Relaxed structures: Ti5Se4

In Ti5Se4, one Se atom in 12 was replaced by P, Cl or Te. All runs used one cell of 27 atoms, in which the atoms and the lattice relaxed.

Ti5Se4 (I4/m), relaxed in HISS:
{"group": "I4/m", "cell": {"a": 9.563, "c": 3.473}, "sites": [["Se", "8h", 0.0543, 0.7279, 0], ["Ti", "2a", 0, 0, 0], ["Ti", "8h", 0.1339, 0.1943, 0.5]]}

P substituting for Se in Ti5Se4 (I4/m), 1 in 12, relaxed in r2SCAN:
27
Lattice="4.8546 -4.8194 5.2473 -4.851 -4.8158 5.2473 4.8546 -4.8194 -5.2473" pbc="T T T"
Se 5.441 -7.432 -1.769
Se 2.245 -5.397 -1.735
Ti 4.855 -4.822 -1.742
P 2.477 -9.039 0
Ti 3.61 -6.772 0
Ti 2.987 -3.583 0
Se 0.57 -2.627 0
Ti 1.905 -10.822 1.688
Ti 1.252 -7.775 1.725
Se 2.245 -5.397 1.735
Ti 4.855 -4.822 1.742
Ti -1.232 -1.871 1.743
Ti 7.842 -8.418 1.757
Se 5.441 -7.432 1.769
Ti 6.106 -12.595 3.523
Se 2.627 -9.069 3.499
Se -0.554 -7.008 3.498
Ti 3.623 -6.691 3.504
Ti 2.988 -3.599 3.491
Ti -2.949 -6.002 3.559
Se 4.274 -11.828 5.247
Ti 1.879 -10.868 5.247
Ti 1.241 -7.768 5.247
Se 2.225 -5.38 5.247
Ti 4.838 -4.819 5.247
Se 2.627 -9.069 6.996
Se -0.554 -7.008 6.996

P substituting for Se in Ti5Se4 (I4/m), 1 in 12, relaxed in PBEsol:
27
Lattice="4.812 -4.7743 5.1389 -4.8082 -4.7705 5.1389 4.812 -4.7743 -5.1389" pbc="T T T"
Se 5.368 -7.389 -1.729
Se 2.204 -5.326 -1.702
Ti 4.814 -4.777 -1.708
Ti 9.61 -9.547 0
P 2.483 -8.976 0
Ti 3.572 -6.701 0
Ti 2.957 -3.542 0
Se 0.549 -2.623 0
Ti 1.889 -10.742 1.666
Ti 7.768 -8.321 1.722
Ti 1.246 -7.697 1.694
Se 5.368 -7.389 1.729
Se 2.204 -5.326 1.702
Ti 4.814 -4.777 1.708
Ti -1.231 -1.856 1.706
Ti 6.058 -12.472 3.445
Se 2.629 -9.005 3.423
Se -0.53 -6.918 3.429
Ti 3.581 -6.631 3.433
Ti 2.956 -3.546 3.417
Ti -2.923 -5.968 3.473
Se 4.26 -11.694 5.139
Ti 1.867 -10.778 5.139
Ti 1.243 -7.694 5.139
Se 2.184 -5.309 5.139
Se -0.53 -6.918 6.848
Se 2.629 -9.005 6.854

P substituting for Se in Ti5Se4 (I4/m), 1 in 12, relaxed in HSE06:
27
Lattice="4.826 -4.7449 5.2031 -4.8479 -4.767 5.2031 4.826 -4.7449 -5.2031" pbc="T T T"
Se 5.375 -7.359 -1.753
Se 2.232 -5.3 -1.719
Ti 4.825 -4.746 -1.718
Ti 9.633 -9.489 0
P 2.428 -8.94 0
Ti 3.567 -6.699 0
Ti 2.976 -3.473 0
Se 0.535 -2.623 0
Ti 1.856 -10.735 1.688
Ti 7.807 -8.239 1.749
Ti 1.243 -7.655 1.717
Se 2.232 -5.3 1.719
Ti 4.825 -4.746 1.718
Ti -1.252 -1.871 1.726
Se 5.375 -7.359 1.753
Ti 6.069 -12.4 3.487
Se 2.587 -8.971 3.469
Se -0.542 -6.882 3.47
Ti 3.573 -6.615 3.477
Ti -2.97 -5.99 3.515
Ti 2.981 -3.494 3.455
Se 4.256 -11.634 5.203
Ti 1.836 -10.77 5.203
Ti 1.244 -7.641 5.203
Se 2.216 -5.274 5.203
Se 2.587 -8.971 6.937
Se -0.542 -6.882 6.937

P substituting for Se in Ti5Se4 (I4/m), 1 in 12, relaxed in HISS:
27
Lattice="4.8119 -4.6702 5.2189 -4.8747 -4.7336 5.2189 4.8119 -4.6702 -5.2189" pbc="T T T"
Se 5.331 -7.28 -1.754
Se 2.246 -5.224 -1.725
Ti 4.811 -4.672 -1.718
Ti 9.605 -9.34 0
P 2.36 -8.841 0
Ti 3.526 -6.645 0
Ti 2.983 -3.373 0
Se 0.508 -2.617 0
Ti 1.794 -10.655 1.705
Ti 1.218 -7.548 1.715
Se 2.246 -5.224 1.725
Ti 4.811 -4.672 1.718
Ti -1.264 -1.874 1.726
Ti 7.8 -8.068 1.768
Se 5.331 -7.28 1.754
Ti 6.03 -12.218 3.504
Se 2.521 -8.864 3.481
Se -0.552 -6.775 3.479
Ti 3.548 -6.544 3.493
Ti -3.018 -5.984 3.514
Ti 2.988 -3.398 3.451
Se 4.224 -11.457 5.219
Ti 1.767 -10.67 5.219
Ti 1.225 -7.518 5.219
Se 2.228 -5.189 5.219
Se 2.521 -8.864 6.957
Se -0.552 -6.775 6.959

Cl substituting for Se in Ti5Se4 (I4/m), 1 in 12, relaxed in r2SCAN:
27
Lattice="4.8353 -4.8317 5.2103 -4.8357 -4.8322 5.2103 4.8353 -4.8317 -5.2103" pbc="T T T"
Se 5.382 -7.473 -1.722
Se 2.205 -5.379 -1.737
Cl 2.57 -9.088 0
Ti 3.56 -6.715 0
Ti 2.967 -3.581 0
Se 0.562 -2.623 0
Ti 7.795 -8.414 1.739
Ti 1.256 -7.792 1.718
Se 5.382 -7.473 1.722
Se 2.205 -5.379 1.737
Ti -1.236 -1.873 1.745
Ti 1.865 -10.921 1.76
Ti 6.091 -12.624 3.493
Ti 0.002 -9.666 3.478
Se 2.635 -9.112 3.456
Se -0.55 -7.025 3.471
Ti 3.599 -6.705 3.465
Ti -2.971 -6.09 3.45
Ti 2.96 -3.582 3.472
Se 4.288 -11.871 5.21
Ti 1.876 -10.906 5.21
Ti 1.252 -7.792 5.21
Se 2.221 -5.391 5.21
Ti -4.822 -4.832 5.21
Ti 0.002 -9.666 6.943
Se -0.55 -7.025 6.949
Se 2.635 -9.112 6.964

Cl substituting for Se in Ti5Se4 (I4/m), 1 in 12, relaxed in PBEsol:
27
Lattice="4.7953 -4.7841 5.1086 -4.7953 -4.7841 5.1086 4.7953 -4.7841 -5.1086" pbc="T T T"
Se 5.333 -7.416 -1.696
Se 2.17 -5.317 -1.7
Cl 2.542 -8.999 0
Ti 3.533 -6.66 0
Ti 2.939 -3.535 0
Se 0.537 -2.626 0
Ti 1.854 -10.811 1.706
Ti 7.733 -8.327 1.705
Ti 1.25 -7.714 1.689
Se 5.333 -7.416 1.696
Se 2.17 -5.317 1.7
Ti -1.236 -1.86 1.71
Ti 6.045 -12.498 3.419
Ti 0.003 -9.57 3.411
Se 2.635 -9.037 3.391
Se -0.529 -6.933 3.403
Ti 3.56 -6.644 3.399
Ti -2.941 -6.027 3.403
Ti 2.937 -3.543 3.403
Se 4.265 -11.729 5.109
Ti 1.865 -10.807 5.109
Ti 1.25 -7.712 5.109
Se 2.18 -5.322 5.109
Ti -4.787 -4.786 5.109
Ti 0.003 -9.57 6.806
Se 2.635 -9.037 6.826
Se -0.529 -6.933 6.814

Cl substituting for Se in Ti5Se4 (I4/m), 1 in 12, relaxed in HSE06:
27
Lattice="4.8018 -4.8016 5.1646 -4.7982 -4.798 5.1646 4.8018 -4.8016 -5.1646" pbc="T T T"
Se 5.321 -7.43 -1.706
Se 2.181 -5.324 -1.723
Cl 2.561 -9.049 0
Ti 3.505 -6.678 0
Ti 2.943 -3.536 0
Se 0.539 -2.617 0
Ti 1.863 -10.874 1.744
Ti 7.73 -8.331 1.725
Ti 1.283 -7.74 1.698
Se 5.321 -7.43 1.706
Se 2.181 -5.324 1.723
Ti -1.251 -1.86 1.726
Ti 0.007 -9.6 3.446
Se 2.632 -9.074 3.428
Se -0.522 -6.971 3.442
Ti 3.551 -6.662 3.438
Ti -2.939 -6.073 3.421
Ti 2.928 -3.529 3.439
Ti 6.084 -12.542 3.466
Se 4.282 -11.789 5.165
Ti 1.875 -10.863 5.165
Ti 1.273 -7.739 5.165
Se 2.192 -5.334 5.165
Ti -4.786 -4.799 5.165
Ti 0.007 -9.6 6.883
Se 2.632 -9.074 6.902
Se -0.522 -6.971 6.887

Cl substituting for Se in Ti5Se4 (I4/m), 1 in 12, relaxed in HISS:
27
Lattice="4.7788 -4.7876 5.178 -4.7676 -4.7764 5.178 4.7788 -4.7876 -5.178" pbc="T T T"
Se 5.278 -7.403 -1.708
Se 2.17 -5.293 -1.728
Cl 2.568 -9.043 0
Ti 3.462 -6.655 0
Ti 2.931 -3.514 0
Se 0.535 -2.594 0
Ti 7.685 -8.279 1.732
Ti 1.307 -7.717 1.696
Se 5.278 -7.403 1.708
Se 2.17 -5.293 1.728
Ti -1.263 -1.845 1.729
Ti 1.867 -10.86 1.763
Se 2.624 -9.052 3.437
Ti 3.516 -6.632 3.449
Ti -2.912 -6.072 3.415
Ti 2.906 -3.491 3.446
Ti 6.086 -12.505 3.482
Ti 0.014 -9.564 3.456
Se -0.502 -6.951 3.452
Se 4.279 -11.755 5.178
Ti 1.872 -10.846 5.178
Ti 1.298 -7.712 5.178
Se 2.183 -5.3 5.178
Ti -4.754 -4.777 5.178
Ti 0.014 -9.564 6.9
Se 2.624 -9.052 6.919
Se -0.502 -6.951 6.904

Te substituting for Se in Ti5Se4 (I4/m), 1 in 12, relaxed in r2SCAN:
27
Lattice="4.8249 -4.8896 5.2737 -4.8394 -4.9043 5.2737 4.8249 -4.8896 -5.2737" pbc="T T T"
Se 2.18 -5.454 -1.774
Ti 4.818 -4.887 -1.773
Se 5.383 -7.511 -1.748
Te 2.831 -9.262 0
Ti 3.611 -6.686 0
Ti 2.94 -3.658 0
Se 0.554 -2.636 0
Ti 7.761 -8.539 1.749
Se 5.383 -7.511 1.748
Ti 1.847 -11.072 1.794
Ti 1.211 -7.888 1.779
Se 2.18 -5.454 1.774
Ti 4.818 -4.887 1.773
Ti -1.251 -1.893 1.756
Ti 6.036 -12.777 3.494
Se 2.599 -9.214 3.526
Se -0.593 -7.182 3.513
Ti 3.574 -6.782 3.518
Ti -2.977 -6.183 3.48
Ti 2.937 -3.649 3.525
Se 4.246 -12.059 5.274
Ti 1.862 -11.028 5.274
Ti 1.216 -7.897 5.274
Se 2.19 -5.471 5.274
Ti -4.83 -4.909 5.274
Se 2.599 -9.214 7.022
Se -0.593 -7.182 7.034

Te substituting for Se in Ti5Se4 (I4/m), 1 in 12, relaxed in PBEsol:
27
Lattice="4.783 -4.8443 5.1639 -4.7962 -4.8575 5.1639 4.783 -4.8443 -5.1639" pbc="T T T"
Se 5.317 -7.466 -1.711
Se 2.141 -5.384 -1.736
Ti 4.776 -4.841 -1.735
Te 2.832 -9.194 0
Ti 3.566 -6.63 0
Ti 2.91 -3.611 0
Se 0.534 -2.632 0
Ti 7.691 -8.449 1.71
Ti 1.215 -7.809 1.74
Se 5.317 -7.466 1.711
Se 2.141 -5.384 1.736
Ti 4.776 -4.841 1.735
Ti -1.248 -1.879 1.721
Ti 1.836 -10.978 1.76
Ti 5.998 -12.653 3.424
Se -0.569 -7.092 3.438
Ti 3.535 -6.724 3.443
Ti -2.947 -6.134 3.404
Se 2.598 -9.144 3.453
Ti 2.908 -3.605 3.454
Se 4.229 -11.923 5.164
Ti 1.849 -10.937 5.164
Ti 1.213 -7.818 5.164
Se 2.151 -5.405 5.164
Ti -4.787 -4.863 5.164
Se 2.598 -9.144 6.874
Se -0.569 -7.092 6.889

Te substituting for Se in Ti5Se4 (I4/m), 1 in 12, relaxed in HSE06:
27
Lattice="4.7934 -4.8574 5.2246 -4.7963 -4.8605 5.2246 4.7934 -4.8574 -5.2246" pbc="T T T"
Se 2.158 -5.39 -1.756
Ti 4.787 -4.856 -1.757
Se 5.326 -7.468 -1.731
Te 2.832 -9.215 0
Ti 3.559 -6.641 0
Ti 2.911 -3.6 0
Se 0.525 -2.626 0
Ti 7.702 -8.447 1.734
Se 5.326 -7.468 1.731
Ti -1.276 -1.879 1.739
Ti 1.857 -11.023 1.775
Ti 1.243 -7.826 1.767
Se 2.158 -5.39 1.756
Ti 4.787 -4.856 1.757
Ti -2.936 -6.166 3.449
Ti 6.036 -12.684 3.458
Se 2.603 -9.172 3.492
Se -0.553 -7.117 3.482
Ti 3.518 -6.736 3.486
Ti 2.908 -3.589 3.49
Se 4.254 -11.96 5.225
Ti 1.871 -10.979 5.225
Ti 1.254 -7.833 5.225
Se 2.165 -5.404 5.225
Ti -4.786 -4.864 5.225
Se 2.603 -9.172 6.957
Se -0.553 -7.117 6.968

Te substituting for Se in Ti5Se4 (I4/m), 1 in 12, relaxed in HISS:
27
Lattice="4.7674 -4.8515 5.2368 -4.7572 -4.8418 5.2368 4.7674 -4.8515 -5.2368" pbc="T T T"
Se 2.144 -5.363 -1.755
Ti 4.761 -4.854 -1.757
Se 5.291 -7.444 -1.732
Ti 0.019 -9.691 0
Te 2.835 -9.208 0
Ti 3.519 -6.624 0
Ti 2.885 -3.566 0
Se 0.503 -2.606 0
Ti 7.655 -8.418 1.736
Se 5.291 -7.444 1.732
Ti -1.301 -1.866 1.749
Ti 1.865 -11.02 1.77
Ti 1.274 -7.814 1.774
Se 2.144 -5.363 1.755
Ti 4.761 -4.854 1.757
Ti 6.042 -12.665 3.463
Se 2.605 -9.169 3.495
Se -0.526 -7.111 3.489
Ti 3.466 -6.718 3.487
Ti -2.903 -6.169 3.467
Ti 2.888 -3.567 3.501
Se 4.256 -11.946 5.237
Ti 1.887 -10.972 5.237
Ti 1.289 -7.825 5.237
Se 2.147 -5.381 5.237
Se 2.605 -9.169 6.978
Se -0.526 -7.111 6.985
